Relaxed structures: Cd3Se2Te

In Cd3Se2Te, every Cd atom was replaced by Mg, Zn or Hg. Each began in the structure of Cd3Se2Te, and the atoms and the lattice relaxed within its symmetry.

Mg3Se2Te (P63mc), relaxed in PBEsol (GPAW):
{"group": "P6_3mc", "cell": {"a": 4.331, "c": 20.966}, "sites": [["Mg", "2b", "1/3", "2/3", 0.008], ["Mg", "2b", "1/3", "2/3", 0.323], ["Mg", "2b", "1/3", "2/3", 0.6658], ["Se", "2b", "1/3", "2/3", 0.1308], ["Se", "2b", "1/3", "2/3", 0.7885], ["Te", "2b", "1/3", "2/3", 0.4563]]}

Hg3Se2Te (P63mc), relaxed in PBEsol (GPAW):
{"group": "P6_3mc", "cell": {"a": 4.433, "c": 21.778}, "sites": [["Hg", "2b", "1/3", "2/3", 0.0061], ["Hg", "2b", "1/3", "2/3", 0.3271], ["Hg", "2b", "1/3", "2/3", 0.6658], ["Se", "2b", "1/3", "2/3", 0.1281], ["Se", "2b", "1/3", "2/3", 0.7886], ["Te", "2b", "1/3", "2/3", 0.4567]]}

Hg3Se2Te (P63mc), held on the lattice of Cd3Se2Te, relaxed in r2SCAN (VASP):
{"group": "P6_3mc", "cell": {"a": 4.441, "c": 21.751}, "sites": [["Hg", "2b", "1/3", "2/3", 0.0064], ["Hg", "2b", "1/3", "2/3", 0.3267], ["Hg", "2b", "1/3", "2/3", 0.6657], ["Se", "2b", "1/3", "2/3", 0.1284], ["Se", "2b", "1/3", "2/3", 0.7886], ["Te", "2b", "1/3", "2/3", 0.4566]]}

Hg3Se2Te (P63mc), held on the lattice of Cd3Se2Te, relaxed in PBEsol (GPAW):
{"group": "P6_3mc", "cell": {"a": 4.389, "c": 21.516}, "sites": [["Hg", "2b", "1/3", "2/3", 0.0063], ["Hg", "2b", "1/3", "2/3", 0.3268], ["Hg", "2b", "1/3", "2/3", 0.6656], ["Se", "2b", "1/3", "2/3", 0.1284], ["Se", "2b", "1/3", "2/3", 0.7887], ["Te", "2b", "1/3", "2/3", 0.4565]]}
